Crystal record: As3S3O2 (I4/mmm)

As3S3O2 was modelled from Bi3S3O2 (I4/mmm) by replacing Bi by As.

Method
We optimised the atoms and lattice with plane-wave r2SCAN+D3(BJ) in VASP, keeping the symmetry. For comparison we relaxed it with rev-vdW-DF2 (VASP) and the machine-learned potential SevenNet-0+D3(BJ).

Computing times, on virtual CPUs of a shared Intel Xeon server
Method | k-points | One run
r2SCAN+D3(BJ) (VASP) | 8×8×8 | 3.3 min on 6 CPUs
rev-vdW-DF2 (VASP) | 8×8×8 | 2.1 min on 8 CPUs
TASK (VASP) | 8×8×8 | 2.9 min on 4 CPUs
SevenNet-0+D3(BJ) | n/a | under 1 s on 1 CPU
One run is the wall time to compute the 16-atom cell from scratch, at fixed geometry with those k-points, plus any analysis of its bands, orbitals and charges, which differs between methods.

A machine-learned potential finds that this structure, once disturbed, distorts and gains at least 114 meV per atom. The formation energy's elemental references include the S8 molecule.

Structure
{"space_group": "I4/mmm (No. 139)", "abc_angstrom": [3.577, 3.577, 39.746], "angles": [90, 90, 90], "sites": [["O", "8g", 0, 0.5, 0.0866], ["S", "4e", 0, 0, 0.1483], ["S", "4e", 0, 0, 0.2872], ["S", "4e", 0, 0, 0.4745], ["As", "4e", 0, 0, 0.0579], ["As", "4e", 0, 0, 0.2041], ["As", "4e", 0, 0, 0.3848]]}

Properties
Formation energy (eV/atom): r2SCAN+D3(BJ) gives −0.373, rev-vdW-DF2 gives −0.481, SevenNet-0+D3(BJ) gives −0.384
Volume per atom (Å³): r2SCAN+D3(BJ) gives 15.89, rev-vdW-DF2 gives 16.24, SevenNet-0+D3(BJ) gives 16.23

It has no band gap in r2SCAN+D3(BJ).

Stability
At 0 K, SevenNet-0+D3(BJ) finds it unstable, with imaginary vibration at the zone centre (down to 178i cm⁻¹).